Relaxed structures: Ni3Al4

Biaxial strain was applied to Ni3Al4 in the (100) plane. Positive strain is tensile. The atoms and the rest of the lattice relaxed, so that the only stress is the imposed one.

Ni3Al4 (C2/m), -2.4% biaxial strain in the (100) plane, relaxed in PBEsol (VASP):
{"group": "C2/m", "cell": {"a": 11.596, "b": 3.749, "c": 4.638, "beta": 107.02}, "sites": [["Al", "4i", 0.0838, 0.5, 0.2973], ["Al", "4i", 0.1643, 0, 0.7918], ["Ni", "2a", 0, 0, 0], ["Ni", "4i", 0.2157, 0, 0.3239]]}

Ni3Al4 (C2/m), -1.2% biaxial strain in the (100) plane, relaxed in PBEsol (VASP):
{"group": "C2/m", "cell": {"a": 11.458, "b": 3.795, "c": 4.695, "beta": 107.38}, "sites": [["Al", "4i", 0.0829, 0.5, 0.295], ["Al", "4i", 0.1655, 0, 0.7926], ["Ni", "2a", 0, 0, 0], ["Ni", "4i", 0.216, 0, 0.3253]]}

Ni3Al4 (C2/m), +1.2% biaxial strain in the (100) plane, relaxed in PBEsol (VASP):
{"group": "C2/m", "cell": {"a": 11.098, "b": 3.887, "c": 4.809, "beta": 108.22}, "sites": [["Al", "4i", 0.0789, 0.5, 0.2905], ["Al", "4i", 0.1678, 0, 0.7928], ["Ni", "2a", 0, 0, 0], ["Ni", "4i", 0.2179, 0, 0.3288]]}

Ni3Al4 (C2/m), +2.4% biaxial strain in the (100) plane, relaxed in PBEsol (VASP):
{"group": "C2/m", "cell": {"a": 10.888, "b": 3.933, "c": 4.867, "beta": 108.52}, "sites": [["Al", "4i", 0.0756, 0.5, 0.2889], ["Al", "4i", 0.1691, 0, 0.7928], ["Ni", "2a", 0, 0, 0], ["Ni", "4i", 0.2192, 0, 0.3306]]}

Ni3Al4 (C2/m), +2.4% biaxial strain in the (100) plane, other dimensions held, relaxed in PBEsol (VASP):
{"group": "C2/m", "cell": {"a": 11.311, "b": 3.933, "c": 4.866, "beta": 108.13}, "sites": [["Al", "4i", 0.0834, 0.5, 0.2835], ["Al", "4i", 0.1681, 0, 0.7945], ["Ni", "2a", 0, 0, 0], ["Ni", "4i", 0.2174, 0, 0.3298]]}
